Relaxed structures: Sr3Pt7Zn2

In Sr3Pt7Zn2, one Zn atom in 6 was replaced by Ni, Ga or In. All runs used one cell of 36 atoms, in which the atoms and the lattice relaxed.

Sr3Pt7Zn2 (C2/m), relaxed in r2SCAN:
{"group": "C2/m", "cell": {"a": 9.639, "b": 5.564, "c": 9.117, "beta": 110.63}, "sites": [["Pt", "2d", 0, 0.5, 0.5], ["Pt", "4i", 0.0793, 0.5, 0.2363], ["Pt", "8j", 0.1715, 0.2492, 0.7636], ["Sr", "2a", 0, 0, 0], ["Sr", "4i", 0.1408, 0, 0.4225], ["Zn", "4i", 0.1665, 0.5, 0.9996]]}

Sr3Pt7Zn2 (C2/m), relaxed in PBEsol:
{"group": "C2/m", "cell": {"a": 9.555, "b": 5.516, "c": 9.067, "beta": 110.55}, "sites": [["Pt", "2d", 0, 0.5, 0.5], ["Pt", "4i", 0.08, 0.5, 0.2379], ["Pt", "8j", 0.171, 0.2489, 0.762], ["Sr", "2a", 0, 0, 0], ["Sr", "4i", 0.141, 0, 0.423], ["Zn", "4i", 0.1664, 0.5, 0.9993]]}

Sr3Pt7Zn2 (C2/m), relaxed in r2SCAN+rVV10:
{"group": "C2/m", "cell": {"a": 9.593, "b": 5.538, "c": 9.076, "beta": 110.62}, "sites": [["Pt", "2d", 0, 0.5, 0.5], ["Pt", "4i", 0.0795, 0.5, 0.2366], ["Pt", "8j", 0.1714, 0.249, 0.7633], ["Sr", "2a", 0, 0, 0], ["Sr", "4i", 0.1409, 0, 0.4227], ["Zn", "4i", 0.1665, 0.5, 0.9995]]}

Sr3Pt7Zn2 (C2/m), relaxed in HSE06:
{"group": "C2/m", "cell": {"a": 9.658, "b": 5.575, "c": 9.13, "beta": 110.65}, "sites": [["Pt", "2d", 0, 0.5, 0.5], ["Pt", "4i", 0.0795, 0.5, 0.237], ["Pt", "8j", 0.1713, 0.2492, 0.763], ["Sr", "2a", 0, 0, 0], ["Sr", "4i", 0.1405, 0, 0.4218], ["Zn", "4i", 0.1665, 0.5, 0.9996]]}

Ni substituting for Zn in Sr3Pt7Zn2 (C2/m), 1 in 6, relaxed in r2SCAN:
36
Lattice="-2.7694 -1.5989 -8.5605 -0.0003 9.5953 -0.0003 8.3093 4.7974 -0.0005" pbc="T T T"
Sr -0.055 3.167 -8.56
Zn 2.764 4.794 -8.559
Pt -1.394 0.803 -6.545
Pt 1.381 0.797 -6.54
Pt 2.776 3.204 -6.54
Pt -1.389 5.596 -6.54
Pt 1.393 5.6 -6.54
Pt 4.167 5.604 -6.542
Pt -0.003 8.002 -6.535
Pt 5.538 7.986 -6.545
Pt 4.158 10.389 -6.535
Sr -0.003 3.197 -4.942
Sr 5.539 3.2 -4.942
Sr 2.771 7.994 -4.942
Pt 2.761 1.601 -4.282
Pt -0.003 6.388 -4.282
Pt 5.544 6.399 -4.277
Sr -0.004 0.005 -3.614
Sr 2.769 4.797 -3.616
Sr 5.541 9.589 -3.615
Pt 1.371 2.409 -2.017
Pt 0.002 4.781 -2.017
Pt 5.537 4.796 -2.019
Pt 1.385 7.201 -2.025
Pt 4.152 7.195 -2.019
Pt 6.938 7.204 -2.01
Pt 2.77 9.595 -2.022
Pt 4.159 11.992 -2.025
Pt 6.924 11.994 -2.022
Sr 0 0.067 -0.001
Ni 0.002 3.2 -0.025
Zn 0.001 6.403 0
Zn 2.769 7.998 -0.002
Sr 5.597 9.561 -0.001
Zn 2.776 11.193 -0.001
Zn 5.541 12.793 -0.002

Ni substituting for Zn in Sr3Pt7Zn2 (C2/m), 1 in 6, relaxed in PBEsol:
36
Lattice="-2.7456 -1.5852 -8.5157 -0.0002 9.5138 -0.0005 8.2388 4.7567 -0.0009" pbc="T T T"
Zn 0 6.345 -8.514
Zn 2.748 11.098 -8.514
Pt -1.382 0.797 -6.499
Pt 1.368 0.789 -6.491
Pt 2.753 3.179 -6.491
Pt -1.379 5.547 -6.491
Pt 1.383 5.551 -6.491
Pt 4.131 5.557 -6.499
Pt -0.003 7.936 -6.488
Pt 5.491 7.919 -6.5
Pt 4.125 10.3 -6.488
Sr -0.002 3.17 -4.911
Sr 5.492 3.174 -4.911
Sr 2.748 7.926 -4.911
Pt 2.739 1.587 -4.259
Pt -0.003 6.336 -4.259
Pt 5.496 6.344 -4.255
Sr -0.003 0.005 -3.6
Sr 2.745 4.756 -3.602
Sr 5.495 9.508 -3.601
Pt 1.358 2.389 -2.019
Pt 0.002 4.738 -2.019
Pt 5.491 4.754 -2.023
Pt 1.375 7.14 -2.028
Pt 4.116 7.135 -2.023
Pt 6.881 7.144 -2.013
Pt 2.745 9.512 -2.026
Pt 4.124 11.891 -2.029
Pt 6.863 11.893 -2.026
Sr -0.001 0.067 -0.001
Ni 0.002 3.173 -0.021
Sr 2.691 4.725 0
Zn 0.002 6.349 -0.004
Zn 5.487 6.339 -0.002
Sr 5.55 9.48 -0.002
Zn 2.752 11.098 -0.004

Ni substituting for Zn in Sr3Pt7Zn2 (C2/m), 1 in 6, relaxed in r2SCAN+rVV10:
36
Lattice="-2.7564 -1.5914 -8.5213 -0.0003 9.5505 -0.0003 8.2705 4.775 -0.0005" pbc="T T T"
Pt -1.387 0.799 -6.512
Pt 1.374 0.792 -6.507
Pt 2.763 3.19 -6.507
Pt -1.384 5.569 -6.507
Pt 1.387 5.573 -6.507
Pt 4.146 5.577 -6.51
Pt 5.512 7.949 -6.512
Pt -0.003 7.966 -6.503
Pt 4.14 10.34 -6.503
Sr -0.002 3.182 -4.916
Sr 5.513 3.185 -4.916
Sr 2.758 7.957 -4.916
Pt 2.748 1.593 -4.262
Pt -0.003 6.359 -4.262
Pt 5.518 6.369 -4.257
Sr -0.004 0.004 -3.601
Sr 2.756 4.775 -3.602
Sr 5.515 9.545 -3.601
Pt 1.364 2.398 -2.011
Pt 0.002 4.758 -2.011
Pt 5.512 4.773 -2.013
Pt 1.379 7.168 -2.018
Pt 4.132 7.162 -2.013
Pt 6.907 7.171 -2.005
Pt 2.757 9.549 -2.015
Pt 4.14 11.937 -2.018
Pt 6.891 11.939 -2.015
Sr 0 0.063 -0.001
Ni 0.002 3.185 -0.023
Sr 2.705 4.745 0.001
Zn 0.001 6.371 -0.002
Zn 5.509 6.364 0
Zn 2.756 7.96 0
Sr 5.568 9.518 -0.001
Zn 2.761 11.141 -0.002
Zn 5.515 12.733 0

Ni substituting for Zn in Sr3Pt7Zn2 (C2/m), 1 in 6, relaxed in HSE06:
36
Lattice="-2.7719 -1.6004 -8.5798 -0.0005 9.603 0 8.3157 4.8011 0" pbc="T T T"
Sr -0.08 3.155 -8.578
Zn 2.761 4.795 -8.577
Pt 2.777 3.205 -6.551
Pt -1.391 5.602 -6.551
Pt 1.392 5.604 -6.551
Pt 1.383 10.399 -6.551
Pt -1.394 0.802 -6.547
Pt 4.168 5.608 -6.541
Pt -0.002 8.006 -6.545
Pt 5.541 7.994 -6.547
Pt 4.159 10.4 -6.545
Sr -0.003 3.199 -4.958
Sr 5.543 3.203 -4.959
Sr 2.774 8 -4.959
Pt 2.765 1.602 -4.292
Pt -0.003 6.395 -4.292
Pt 5.547 6.404 -4.286
Sr -0.004 0.007 -3.616
Sr 2.769 4.8 -3.617
Sr 5.547 9.596 -3.616
Pt 1.373 2.411 -2.03
Pt 0.002 4.785 -2.03
Pt 5.539 4.8 -2.029
Pt 1.385 7.207 -2.035
Pt 4.154 7.199 -2.029
Pt 6.943 7.21 -2.023
Pt 2.773 9.603 -2.032
Pt 4.162 12.001 -2.035
Pt 6.93 12.005 -2.032
Sr -0.001 0.096 -0.002
Ni 0.003 3.203 -0.023
Zn 0.001 6.414 0
Zn 2.771 8.004 -0.004
Sr 5.626 9.554 -0.001
Zn 2.782 11.198 0
Zn 5.545 12.802 -0.004

Ga substituting for Zn in Sr3Pt7Zn2 (C2/m), 1 in 6, relaxed in r2SCAN:
36
Lattice="-2.7884 -1.6099 -8.5076 0.0004 9.6601 -0.0003 8.3665 4.8304 -0.0006" pbc="T T T"
Zn 2.788 1.615 -8.501
Sr 0.015 3.228 -8.498
Zn 0.004 6.437 -8.501
Pt -1.387 0.802 -6.54
Pt 1.389 0.807 -6.486
Pt 2.79 3.226 -6.486
Pt -1.395 5.629 -6.486
Pt 1.4 5.634 -6.486
Pt 4.176 5.631 -6.545
Pt -0.002 8.055 -6.489
Pt 5.58 8.058 -6.541
Pt 4.187 10.461 -6.489
Sr -0.006 3.217 -4.891
Sr 5.578 3.228 -4.918
Sr 2.796 8.046 -4.918
Pt 5.583 6.443 -4.266
Pt 2.784 1.614 -4.248
Pt 0.001 6.434 -4.248
Sr 2.788 4.83 -3.591
Sr 0.002 9.658 -3.594
Sr 5.577 9.662 -3.594
Pt 1.404 2.408 -1.979
Pt 4.19 2.423 -2.014
Pt -0.001 4.842 -1.979
Pt 5.58 4.823 -2.022
Pt 1.405 7.247 -2.014
Pt 6.961 7.239 -1.986
Pt 4.178 7.251 -2.022
Pt 2.788 9.65 -2.014
Pt 6.963 12.08 -2.014
Ga -0.002 3.219 -0.018
Zn 5.549 6.424 -0.005
Zn 0.002 6.472 -0.002
Sr 0.002 9.642 -0.001
Sr 5.563 9.671 -0.001
Zn 2.817 11.256 -0.002

Ga substituting for Zn in Sr3Pt7Zn2 (C2/m), 1 in 6, relaxed in PBEsol:
36
Lattice="-2.7635 -1.5955 -8.4653 0.0002 9.5758 -0.0005 8.2931 4.788 -0.0011" pbc="T T T"
Zn 2.764 1.601 -8.456
Sr 0.015 3.201 -8.457
Zn 0.004 6.382 -8.456
Pt -1.372 0.795 -6.49
Pt 4.137 5.581 -6.495
Pt 5.531 7.99 -6.491
Pt 1.376 0.799 -6.442
Pt 2.765 3.199 -6.441
Pt -1.384 5.58 -6.442
Pt 1.388 5.583 -6.441
Pt -0.001 7.986 -6.444
Pt 4.151 10.37 -6.445
Sr -0.005 3.189 -4.864
Sr 5.529 3.199 -4.891
Sr 2.771 7.977 -4.891
Pt 2.761 1.599 -4.227
Pt 0.001 6.379 -4.227
Pt 5.533 6.386 -4.245
Sr 2.764 4.788 -3.578
Sr 0.002 9.575 -3.581
Sr 5.529 9.578 -3.582
Pt 1.39 2.389 -1.985
Pt 4.155 2.402 -2.018
Pt 0 4.797 -1.985
Pt 5.531 4.779 -2.026
Pt 1.393 7.185 -2.018
Pt 4.14 7.188 -2.026
Pt 6.903 7.177 -1.991
Pt 2.764 9.565 -2.018
Pt 6.901 11.975 -2.019
Ga -0.002 3.191 -0.011
Zn 0.001 6.414 -0.005
Zn 5.501 6.368 -0.009
Sr 0.001 9.557 -0.002
Sr 5.514 9.586 -0.002
Zn 2.791 11.157 -0.005

Ga substituting for Zn in Sr3Pt7Zn2 (C2/m), 1 in 6, relaxed in r2SCAN+rVV10:
36
Lattice="-2.7749 -1.6021 -8.47 0.0004 9.6136 -0.0003 8.3262 4.8071 -0.0007" pbc="T T T"
Zn 2.775 1.607 -8.462
Sr 0.015 3.213 -8.461
Zn 0.004 6.406 -8.462
Pt -1.379 0.798 -6.506
Pt 1.382 0.803 -6.455
Pt 2.777 3.211 -6.455
Pt -1.389 5.602 -6.455
Pt 1.394 5.606 -6.455
Pt 4.155 5.603 -6.511
Pt -0.002 8.017 -6.458
Pt 5.553 8.021 -6.507
Pt 4.167 10.411 -6.458
Sr -0.006 3.201 -4.868
Sr 5.551 3.212 -4.895
Sr 2.782 8.008 -4.895
Pt 2.771 1.606 -4.229
Pt 0.001 6.403 -4.229
Pt 5.556 6.412 -4.247
Sr 2.775 4.807 -3.578
Sr 0.002 9.612 -3.581
Sr 5.551 9.615 -3.581
Pt 1.396 2.397 -1.974
Pt 4.17 2.412 -2.008
Pt -0.001 4.817 -1.974
Pt 5.553 4.799 -2.015
Pt 1.398 7.213 -2.008
Pt 4.157 7.217 -2.015
Pt 6.929 7.205 -1.981
Pt 2.775 9.603 -2.008
Pt 6.929 12.022 -2.008
Ga -0.002 3.204 -0.016
Zn 0.001 6.44 -0.003
Zn 5.523 6.393 -0.006
Sr 0.002 9.595 -0.001
Sr 5.536 9.624 -0.001
Zn 2.803 11.202 -0.003

Ga substituting for Zn in Sr3Pt7Zn2 (C2/m), 1 in 6, relaxed in HSE06:
36
Lattice="-2.7939 -1.613 -8.5164 0.0013 9.6764 -0.0001 8.382 4.8393 -0.0001" pbc="T T T"
Zn 2.792 1.618 -8.508
Sr 0.012 3.232 -8.505
Zn 0.005 6.447 -8.508
Pt -1.391 0.805 -6.553
Pt 4.187 5.642 -6.557
Pt 5.59 8.07 -6.553
Pt 1.39 0.81 -6.486
Pt 2.797 3.232 -6.486
Pt -1.397 5.637 -6.486
Pt 1.404 5.644 -6.486
Pt -0.002 8.067 -6.487
Pt 4.194 10.479 -6.487
Sr -0.005 3.222 -4.899
Sr 5.588 3.234 -4.927
Sr 2.802 8.06 -4.927
Pt 5.596 6.456 -4.273
Pt 2.786 1.618 -4.25
Pt 0.001 6.441 -4.25
Sr 2.794 4.838 -3.587
Sr 0.003 9.672 -3.592
Sr 5.586 9.68 -3.592
Pt 1.405 2.412 -1.979
Pt 4.196 2.428 -2.021
Pt -0.002 4.849 -1.979
Pt 5.592 4.832 -2.031
Pt 1.408 7.257 -2.021
Pt 4.188 7.265 -2.031
Pt 6.975 7.252 -1.989
Pt 2.793 9.667 -2.021
Pt 6.976 12.099 -2.021
Ga -0.002 3.224 -0.02
Zn 5.557 6.434 -0.007
Zn 0.002 6.487 -0.002
Sr 0.004 9.66 -0.001
Sr 5.576 9.687 -0.001
Zn 2.827 11.272 -0.002

In substituting for Zn in Sr3Pt7Zn2 (C2/m), 1 in 6, relaxed in r2SCAN:
36
Lattice="-2.7941 -1.6132 -8.5709 0.0008 9.6784 -0.0001 8.3829 4.8399 -0.0003" pbc="T T T"
In -2.789 1.616 -8.563
Sr 2.711 8.11 -8.568
Sr 5.586 12.81 -8.568
Pt 2.798 3.225 -6.557
Pt -1.398 5.647 -6.556
Pt 1.398 5.649 -6.557
Pt -0.001 8.071 -6.561
Pt 1.399 10.483 -6.557
Pt 4.196 10.481 -6.562
Pt -1.358 0.782 -6.467
Pt 4.149 5.621 -6.475
Pt 5.588 8.112 -6.467
Sr 0.008 3.231 -4.952
Sr 2.787 8.07 -4.941
Sr 5.589 12.896 -4.942
Pt 5.571 6.443 -4.269
Pt 0 6.469 -4.307
Pt 2.81 11.283 -4.307
Sr 2.793 4.839 -3.613
Sr 0.005 9.672 -3.609
Sr 5.585 9.685 -3.61
Pt 1.428 2.402 -2.091
Pt 0 4.874 -2.091
Pt 6.96 7.244 -2.081
Pt 4.196 2.423 -2.027
Pt 5.587 4.83 -2.019
Pt 1.403 7.262 -2.027
Pt 4.183 7.263 -2.019
Pt 2.798 9.674 -2.024
Pt 6.984 12.103 -2.025
Zn 2.765 1.636 -0.005
Sr 2.883 4.89 0
Zn 0.005 6.416 -0.005
Zn 5.616 6.469 -0.003
Zn 2.79 8.067 -0.003
Zn 5.588 12.9 -0.003

In substituting for Zn in Sr3Pt7Zn2 (C2/m), 1 in 6, relaxed in PBEsol:
36
Lattice="-2.7686 -1.5984 -8.5291 0.0006 9.592 -0.0004 8.3077 4.7965 -0.0009" pbc="T T T"
In -2.763 1.602 -8.516
Sr 2.687 8.038 -8.527
Sr 5.536 12.696 -8.527
Pt 2.772 3.198 -6.512
Pt -1.387 5.596 -6.511
Pt 1.386 5.598 -6.512
Pt -0.001 8 -6.517
Pt 1.385 10.389 -6.511
Pt 4.16 10.387 -6.517
Pt -1.346 0.776 -6.419
Pt 4.113 5.572 -6.43
Pt 5.538 8.038 -6.42
Sr 0.008 3.202 -4.926
Sr 2.761 7.998 -4.914
Sr 5.539 12.78 -4.914
Pt 0 6.414 -4.286
Pt 2.786 11.181 -4.287
Pt 5.52 6.384 -4.247
Sr 2.768 4.795 -3.601
Sr 0.005 9.587 -3.597
Sr 5.537 9.599 -3.598
Pt 1.411 2.384 -2.095
Pt 0.001 4.825 -2.095
Pt 6.903 7.182 -2.084
Pt 4.161 2.401 -2.031
Pt 5.537 4.785 -2.023
Pt 1.391 7.198 -2.031
Pt 4.144 7.198 -2.023
Pt 2.773 9.586 -2.03
Pt 6.92 11.996 -2.03
Zn 2.738 1.621 -0.009
Sr 2.857 4.847 -0.002
Zn 0.004 6.357 -0.009
Zn 5.567 6.412 -0.006
Zn 2.765 7.995 0
Zn 5.538 12.785 -0.001

In substituting for Zn in Sr3Pt7Zn2 (C2/m), 1 in 6, relaxed in r2SCAN+rVV10:
36
Lattice="-2.7802 -1.6051 -8.5337 0.0007 9.6306 -0.0002 8.3415 4.8159 -0.0004" pbc="T T T"
In -2.775 1.608 -8.523
Sr 2.699 8.069 -8.531
Sr 5.559 12.749 -8.531
Pt 2.784 3.21 -6.526
Pt -1.392 5.619 -6.525
Pt 1.392 5.621 -6.526
Pt -0.001 8.032 -6.531
Pt 1.391 10.431 -6.525
Pt 4.176 10.429 -6.531
Pt -1.352 0.779 -6.433
Pt 4.128 5.594 -6.442
Pt 5.56 8.071 -6.434
Sr 0.009 3.215 -4.93
Sr 2.772 8.03 -4.918
Sr 5.562 12.831 -4.918
Pt 0 6.438 -4.289
Pt 2.797 11.227 -4.289
Pt 5.543 6.41 -4.25
Sr 2.779 4.815 -3.6
Sr 0.005 9.624 -3.596
Sr 5.558 9.638 -3.597
Pt 1.418 2.392 -2.085
Pt 0 4.848 -2.085
Pt 6.928 7.21 -2.075
Pt 4.176 2.411 -2.021
Pt 5.56 4.805 -2.013
Pt 1.396 7.226 -2.021
Pt 4.162 7.227 -2.013
Pt 2.784 9.626 -2.019
Pt 6.949 12.044 -2.019
Zn 2.75 1.628 -0.006
Sr 2.866 4.865 0
Zn 0.005 6.383 -0.006
Zn 5.59 6.437 -0.004
Zn 2.777 8.027 -0.002
Zn 5.561 12.837 -0.002

In substituting for Zn in Sr3Pt7Zn2 (C2/m), 1 in 6, relaxed in HSE06:
36
Lattice="-2.7996 -1.6164 -8.5768 0.0015 9.6957 0 8.399 4.8491 -0.0001" pbc="T T T"
In -2.795 1.618 -8.572
Sr 0.09 3.284 -8.576
Sr 2.715 8.126 -8.572
Sr 5.597 12.832 -8.572
Pt 2.802 3.232 -6.554
Pt -1.401 5.658 -6.554
Pt 1.401 5.658 -6.554
Pt 0.001 8.085 -6.559
Pt 1.402 10.501 -6.554
Pt 4.205 10.501 -6.559
Pt -1.363 0.785 -6.477
Pt 4.16 5.634 -6.485
Pt 5.599 8.124 -6.477
Sr 0.006 3.235 -4.958
Sr 2.795 8.084 -4.948
Sr 5.601 12.922 -4.948
Pt 0.001 6.48 -4.308
Pt 5.583 6.455 -4.274
Pt 2.815 11.304 -4.308
Sr 2.798 4.847 -3.609
Sr 0.005 9.689 -3.606
Sr 5.597 9.703 -3.606
Pt 1.429 2.407 -2.091
Pt 0 4.882 -2.091
Pt 6.973 7.258 -2.081
Pt 4.204 2.427 -2.034
Pt 5.598 4.84 -2.027
Pt 1.405 7.275 -2.034
Pt 4.192 7.275 -2.027
Pt 2.803 9.692 -2.032
Pt 6.998 12.125 -2.032
Zn 2.773 1.638 -0.006
Zn 0.006 6.43 -0.006
Zn 5.626 6.48 -0.003
Zn 2.796 8.081 -0.002
Zn 5.599 12.924 -0.002
